Monoclinic Au2Te2S from first principles

This crystal was built from Ag2Te2S (C2/m) by replacing Ag by Au.

Our DFT code relaxed the cell in r2SCAN, with our DFT code's soft PAW datasets, plane waves to 500 eV, Gaussian smearing of 0.1 eV. A copy was also relaxed with PBEsol (our DFT code), the hybrid HISS+SOC (our DFT code) and the hybrid HSE06 (our DFT code).

Computing times, on virtual CPUs of a shared AMD EPYC server
Method | k-points | One run
r2SCAN (our DFT code) | 7×4×7 | 3.2 min on 1 CPU
r2SCAN (VASP) | 7×4×7 | not given
PBEsol (our DFT code) | 7×4×7 | 80 s on 1 CPU
r2SCAN+SOC (our DFT code) | 7×4×7 | 80 s on 4 CPUs
HSE06 (our DFT code) | 7×4×7 | 65 s on 12 CPUs
HISS+SOC (our DFT code) | 7×4×7 | 6 min on 16 CPUs
One run is the wall time to compute the 10-atom cell from scratch, at fixed geometry with those k-points, plus any analysis of its bands, orbitals and charges, which differs between methods.

An atom moved by 0.9 Å as the cell relaxed, so its bonds may not be those that it was built with. The cell's proportions changed by 59% as it relaxed. A machine-learned potential finds that this structure, once disturbed, distorts and gains at least 10 meV per atom. The formation energy's elemental references include the S8 molecule. HSE06 tends to make a metal's bands too wide and its moments too large, so a GGA is often nearer to measurement. HISS is a doubly range-separated hybrid on PBE, with exact exchange only at middle range. The density of states is a broadened average over interpolated bands, and can be 20% or more from the value at the Fermi level itself.

Property | Method and value
Formation energy (eV/atom) | r2SCAN gives 0.000, PBEsol gives 0.042, HSE06 gives 0.014
Volume per atom (Å³) | r2SCAN gives 28.47, PBEsol gives 25.77, HISS+SOC gives 29.16, HSE06 gives 29.89
Bulk modulus (GPa) | PBEsol gives 23
Density of states at E_F (states/eV per atom) | r2SCAN gives 0.20, PBEsol gives 0.26
Shear modulus (GPa) | PBEsol gives 7
Debye temperature from elasticity (K) | PBEsol gives 103
Highest phonon at Γ (cm⁻¹) | r2SCAN gives 332, PBEsol gives 305

It has no band gap in r2SCAN, and the states at the Fermi level are mainly Te p, S p and Au d. The machine-learned potential SevenNet-0 has no result, as it relaxes the parent to another structure.

At 0 K, r2SCAN finds no imaginary vibration at the zone centre.

Monoclinic, C2/m (No. 12), with a = 15.202 Å, b = 3.997 Å, c = 9.649 Å, β = 103.8°
S 4i (0.3636, 0, 0.048)
Au 4i (0.0370, 0, 0.875), 4i (0.7156, 0, 0.284)
Te 4i (0.1086, 0, 0.333), 4i (0.3348, 0, 0.283)